Relaxed structures: CI4

In CI4, every C atom was replaced by Si, Ge, Sn or Pb. Each began in the structure of CI4, and the atoms and the lattice relaxed within its symmetry.

CI4 (I-42m), unstable to distortion according to a learned potential, relaxed in r2SCAN+D3(BJ) (VASP):
{"group": "I-42m", "cell": {"a": 6.222, "c": 9.645}, "sites": [["C", "2a", 0, 0, 0], ["I", "8i", 0.2009, 0.2009, 0.8693]]}

CI4 (I-42m), unstable to distortion according to a learned potential, relaxed in rev-vdW-DF2 (Quantum ESPRESSO):
{"group": "I-42m", "cell": {"a": 6.171, "c": 9.623}, "sites": [["C", "2a", 0, 0, 0], ["I", "8i", 0.2043, 0.2043, 0.8678]]}

CI4 (I-42m), unstable to distortion according to a learned potential, relaxed in PBEsol+D3(BJ) (GPAW):
{"group": "I-42m", "cell": {"a": 5.774, "c": 9.497}, "sites": [["C", "2a", 0, 0, 0], ["I", "8i", 0.2157, 0.2157, 0.8656]]}

SiI4 (I-42m), relaxed in r2SCAN+D3(BJ) (VASP):
{"group": "I-42m", "cell": {"a": 6.226, "c": 11.229}, "sites": [["I", "8i", 0.2252, 0.2252, 0.8733], ["Si", "2a", 0, 0, 0]]}

SiI4 (I-42m), relaxed in rev-vdW-DF2 (Quantum ESPRESSO):
{"group": "I-42m", "cell": {"a": 6.191, "c": 11.221}, "sites": [["I", "8i", 0.2285, 0.2285, 0.8718], ["Si", "2a", 0, 0, 0]]}

SiI4 (I-42m), relaxed in PBEsol+D3(BJ) (GPAW):
{"group": "I-42m", "cell": {"a": 5.823, "c": 10.953}, "sites": [["I", "8i", 0.2398, 0.2398, 0.8684], ["Si", "2a", 0, 0, 0]]}

GeI4 (I-42m), relaxed in r2SCAN+D3(BJ) (VASP):
{"group": "I-42m", "cell": {"a": 6.227, "c": 11.329}, "sites": [["Ge", "2a", 0, 0, 0], ["I", "8i", 0.2316, 0.2316, 0.8695]]}

GeI4 (I-42m), relaxed in rev-vdW-DF2 (Quantum ESPRESSO):
{"group": "I-42m", "cell": {"a": 6.174, "c": 11.311}, "sites": [["Ge", "2a", 0, 0, 0], ["I", "8i", 0.2358, 0.2358, 0.8671]]}

GeI4 (I-42m), relaxed in PBEsol+D3(BJ) (GPAW):
{"group": "I-42m", "cell": {"a": 5.797, "c": 11.086}, "sites": [["Ge", "2a", 0, 0, 0], ["I", "8i", 0.2476, 0.2476, 0.864]]}

GeI4 (I-42m), relaxed in HSE06+D3 (VASP):
{"group": "I-42m", "cell": {"a": 6.533, "c": 11.468}, "sites": [["Ge", "2a", 0, 0, 0], ["I", "8i", 0.2208, 0.2208, 0.8724]]}

SnI4 (I-42m), relaxed in r2SCAN+D3(BJ) (VASP):
{"group": "I-42m", "cell": {"a": 6.209, "c": 12.005}, "sites": [["I", "8i", 0.2465, 0.2465, 0.8676], ["Sn", "2a", 0, 0, 0]]}

SnI4 (I-42m), relaxed in rev-vdW-DF2 (Quantum ESPRESSO):
{"group": "I-42m", "cell": {"a": 6.165, "c": 11.975}, "sites": [["I", "8i", 0.2496, 0.2496, 0.3652], ["Sn", "2a", 0, 0, 0]]}

SnI4 (I-42m), relaxed in PBEsol+D3(BJ) (GPAW):
{"group": "I-42m", "cell": {"a": 5.832, "c": 11.626}, "sites": [["I", "8i", 0.239, 0.239, 0.3619], ["Sn", "2a", 0, 0, 0]]}

SnI4 (I-42m), relaxed in HSE06+D3 (VASP):
{"group": "I-42m", "cell": {"a": 6.513, "c": 12.16}, "sites": [["I", "8i", 0.2349, 0.2349, 0.8709], ["Sn", "2a", 0, 0, 0]]}

PbI4 (I-42m), unstable to distortion according to a learned potential, relaxed in r2SCAN+D3(BJ) (VASP):
{"group": "I-42m", "cell": {"a": 6.149, "c": 12.124}, "sites": [["I", "8i", 0.2431, 0.2431, 0.3622], ["Pb", "2a", 0, 0, 0]]}

PbI4 (I-42m), unstable to distortion according to a learned potential, relaxed in rev-vdW-DF2 (Quantum ESPRESSO):
{"group": "I-42m", "cell": {"a": 6.096, "c": 12.097}, "sites": [["I", "8i", 0.2376, 0.2376, 0.3593], ["Pb", "2a", 0, 0, 0]]}

PbI4 (I-42m), unstable to distortion according to a learned potential, relaxed in PBEsol+D3(BJ) (GPAW):
{"group": "I-42m", "cell": {"a": 5.758, "c": 11.742}, "sites": [["I", "8i", 0.2237, 0.2237, 0.3576], ["Pb", "2a", 0, 0, 0]]}

PbI4 (I-42m), unstable to distortion according to a learned potential, relaxed in HSE06+D3 (VASP):
{"group": "I-42m", "cell": {"a": 6.447, "c": 12.254}, "sites": [["I", "8i", 0.2434, 0.2434, 0.8661], ["Pb", "2a", 0, 0, 0]]}
